Relaxed structures: GaBNSb

One point defect at a time was put into GaBNSb: Sb-on-B antisite; Sb vacancy. The perfect cell has 28 atoms. Its lattice was held, and the atoms relaxed.

A neutral Sb-on-B antisite in GaBNSb (R3m), 28-atom cell, relaxed in rev-vdW-DF2 (VASP):
{"group": "R3", "cell": {"a": 9.246, "c": 17.471}, "sites": [["B", "9b", 0.0508, 0.2419, 0.649], ["B", "9b", 0.1462, 0.7123, 0.9833], ["Ga", "3a", 0, 0, 0.53], ["Ga", "9b", 0.0375, 0.2344, 0.1917], ["Ga", "9b", 0.0916, 0.7231, 0.5226], ["N", "3a", 0, 0, 0.7714], ["N", "9b", 0.0358, 0.2256, 0.5641], ["N", "9b", 0.1495, 0.6994, 0.8987], ["Sb", "3a", 0, 0, 0.3797], ["Sb", "3a", 0, 0, 0.8907], ["Sb", "9b", 0.0473, 0.2251, 0.0403], ["Sb", "9b", 0.1488, 0.7173, 0.3763]]}

A neutral Sb vacancy in GaBNSb (R3m), 28-atom cell, relaxed in rev-vdW-DF2 (VASP):
{"group": "R3", "cell": {"a": 9.246, "c": 17.471}, "sites": [["B", "3a", 0, 0, 0.5511], ["B", "9b", 0.0555, 0.2483, 0.2129], ["B", "9b", 0.1289, 0.7154, 0.545], ["Ga", "3a", 0, 0, 0.0565], ["Ga", "9b", 0.0433, 0.2367, 0.7613], ["Ga", "9b", 0.1558, 0.7228, 0.0905], ["N", "3a", 0, 0, 0.4641], ["N", "9b", 0.0542, 0.2647, 0.1283], ["N", "9b", 0.1479, 0.7089, 0.4635], ["Sb", "9b", 0.0521, 0.2437, 0.6091], ["Sb", "9b", 0.1502, 0.7223, 0.9364]]}
